Computed properties of Cd5Zn2Se7 (R3m)

The starting structure is that of CdSe (F-43m), with 2/7 of the Cd replaced by Zn in one ordered arrangement.

How was it computed?
We optimised the atoms and lattice with plane-wave r2SCAN in our DFT code, keeping the symmetry. For comparison we relaxed it with PBEsol (our DFT code) and the machine-learned potential MACE-MPA-0.

Computing times, on virtual CPUs of a shared AMD EPYC server
Method | k-points | One run
r2SCAN (our DFT code) | 7×7×7 | 3.6 min on 2 CPUs
r2SCAN (VASP) | 7×7×7 | not given
PBEsol (our DFT code) | 7×7×7 | 2.4 min on 2 CPUs
revTPSS (VASP) | 7×7×7 | not given
MS0 (VASP) | 7×7×7 | not given
HSE06 (VASP) | 3×3×3 | not given
HSE06 (our DFT code) | 3×3×3 | 78 s on 4 CPUs
MACE-MPA-0 | n/a | under 1 s on 1 CPU
One run is the wall time to compute the 14-atom cell from scratch, at fixed geometry with those k-points, plus any analysis of its bands, orbitals and charges, which differs between methods. Semilocal runs correct the energies, forces and stresses of HSE06 (VASP) and HSE06 (our DFT code) for a coarse k-mesh, and a single run's time leaves them out.

Where are the atoms?
Trigonal, R3m (No. 160, hexagonal axes), with a = 4.232 Å, c = 73.214 Å
Zn 3a (0, 0, 0.5700), 3a (0, 0, 0.1441)
Se 3a (0, 0, 0.3194), 3a (0, 0, 0.6034), 3a (0, 0, 0.8937), 3a (0, 0, 0.1775), 3a (0, 0, 0.4678), 3a (0, 0, 0.7515), 3a (0, 0, 0.0354)
Cd 3a (0, 0, 0.9994), 3a (0, 0, 0.2833), 3a (0, 0, 0.8575), 3a (0, 0, 0.4316), 3a (0, 0, 0.7155)

Zn has 4 Se at 2.45 to 2.54 Å; Cd has 4 Se at 2.63 to 2.65 Å.

What does the calculation predict?
Method | Formation energy (eV/atom) | Bulk modulus (GPa) | Shear modulus (GPa)
r2SCAN | −0.764 | n/a | n/a
PBEsol | −0.577 | 54 | 18
MACE-MPA-0 | −0.642 | 43 | 15

What is known of its stability?
At 0 K, PBEsol finds no imaginary vibration at the zone centre.